Relaxed structures: NbO2

In NbO2, a fraction x of the O atoms was replaced by S. Every composition used one cell of 6 atoms with 4 of these sites, and the atoms and the lattice relaxed.

NbO2 (Cm), relaxed in r2SCAN+D3(BJ):
{"group": "Cm", "cell": {"a": 5.173, "b": 2.931, "c": 5.149, "beta": 109.44}, "sites": [["Nb", "2a", 0.4895, 0.5, 0.0023], ["O", "2a", 0.0933, 0.5, 0.7617], ["O", "2a", 0.2529, 0.5, 0.2431]]}

NbO2 (Cm), relaxed in rVV10:
{"group": "Cm", "cell": {"a": 5.239, "b": 2.978, "c": 5.15, "beta": 109.83}, "sites": [["Nb", "2a", 0.0098, 0, 0.9977], ["O", "2a", 0.2457, 0, 0.7531], ["O", "2a", 0.4088, 0, 0.2421]]}

NbO2 (Cm), relaxed in HSE06+D3(BJ):
{"group": "Cm", "cell": {"a": 5.136, "b": 2.908, "c": 5.039, "beta": 109.84}, "sites": [["Nb", "2a", 0.0123, 0, 0.9978], ["O", "2a", 0.2447, 0, 0.7532], ["O", "2a", 0.4073, 0, 0.2419]]}

Nb2SO3 (Pm), relaxed in rVV10:
{"group": "Pm", "cell": {"a": 5.365, "b": 3.09, "c": 5.782, "beta": 108.08}, "sites": [["Nb", "1a", 0.9715, 0, 0.974], ["Nb", "1b", 0.5102, 0.5, 0.9914], ["O", "1a", 0.5771, 0, 0.7691], ["O", "1a", 0.7309, 0, 0.201], ["O", "1b", 0.1253, 0.5, 0.7911], ["S", "1b", 0.2564, 0.5, 0.2875]]}

Nb2SO3 (Pm), relaxed in HSE06+D3(BJ):
{"group": "Pm", "cell": {"a": 5.253, "b": 3.025, "c": 5.614, "beta": 108.7}, "sites": [["Nb", "1a", 0.9695, 0, 0.9713], ["Nb", "1b", 0.5141, 0.5, 0.9928], ["O", "1a", 0.5699, 0, 0.7688], ["O", "1a", 0.7328, 0, 0.2047], ["O", "1b", 0.1255, 0.5, 0.7874], ["S", "1b", 0.2596, 0.5, 0.2891]]}

NbSO (Pm), unstable to distortion according to a learned potential, relaxed in rVV10:
{"group": "Pm", "cell": {"a": 5.362, "b": 3.216, "c": 5.965, "beta": 92.38}, "sites": [["Nb", "1a", 0.0116, 0, 0.9893], ["Nb", "1b", 0.5128, 0.5, 0.0154], ["O", "1a", 0.6754, 0, 0.1755], ["O", "1b", 0.1591, 0.5, 0.8292], ["S", "1a", 0.643, 0, 0.7121], ["S", "1b", 0.1696, 0.5, 0.2927]]}

NbSO (Pm), unstable to distortion according to a learned potential, relaxed in HSE06+D3(BJ):
{"group": "Pm", "cell": {"a": 5.238, "b": 3.143, "c": 5.794, "beta": 94.57}, "sites": [["Nb", "1a", 0.0125, 0, 0.9885], ["Nb", "1b", 0.5149, 0.5, 0.0162], ["O", "1a", 0.6828, 0, 0.1784], ["O", "1b", 0.1513, 0.5, 0.8263], ["S", "1a", 0.6296, 0, 0.7099], ["S", "1b", 0.1803, 0.5, 0.2949]]}

Nb2S3O (Pm), relaxed in rVV10:
{"group": "Pm", "cell": {"a": 5.645, "b": 3.298, "c": 6.294, "beta": 104.57}, "sites": [["Nb", "1a", 0.0179, 0, 0.9775], ["Nb", "1b", 0.4813, 0.5, 0.9884], ["O", "1b", 0.0948, 0.5, 0.8148], ["S", "1a", 0.5868, 0, 0.7262], ["S", "1a", 0.7473, 0, 0.2379], ["S", "1b", 0.2433, 0.5, 0.2694]]}

Nb2S3O (Pm), relaxed in HSE06+D3(BJ):
{"group": "Pm", "cell": {"a": 5.567, "b": 3.2, "c": 6.094, "beta": 106.03}, "sites": [["Nb", "1a", 0.0179, 0, 0.9832], ["Nb", "1b", 0.4705, 0.5, 0.9817], ["O", "1b", 0.0946, 0.5, 0.8115], ["S", "1a", 0.5914, 0, 0.7219], ["S", "1a", 0.7495, 0, 0.2406], ["S", "1b", 0.2475, 0.5, 0.2754]]}
